Relaxed structures: Ge2SSe

Sheets with different numbers of (001) layers were taken from layered Ge2SSe, stacked as in the bulk. Indices refer to the conventional cell of the ordered crystal (P21/m). Each sheet stands free in vacuum, and its atoms and in-plane lattice relaxed.

A sheet of Ge2SSe (P21/m), 1 layer, relaxed in rev-vdW-DF2 (Quantum ESPRESSO):
4
Lattice="4.2626 0 0 0 3.838 0 0 0 15.7276" pbc="T T F"
Ge 0.518 2.879 6.624
S 2.152 0.96 6.726
Ge 2.512 0.96 9.099
Se 0.033 2.879 9.125

A sheet of Ge2SSe (P21/m), 3 layers, relaxed in rev-vdW-DF2 (Quantum ESPRESSO):
12
Lattice="4.3436 0 0 0 3.7997 0 0 0 26.4786" pbc="T T F"
Ge 0.508 2.85 6.57
S 2.124 0.95 6.798
Se 4.318 2.85 9.061
Ge 2.554 0.95 9.188
Ge 1.663 2.85 12.071
Se 4.257 0.95 12.246
S 2.093 2.85 14.473
Ge 3.682 0.95 14.767
Ge 0.455 2.85 17.295
S 2.063 0.95 17.526
Se 4.239 2.85 19.823
Ge 2.477 0.95 19.906
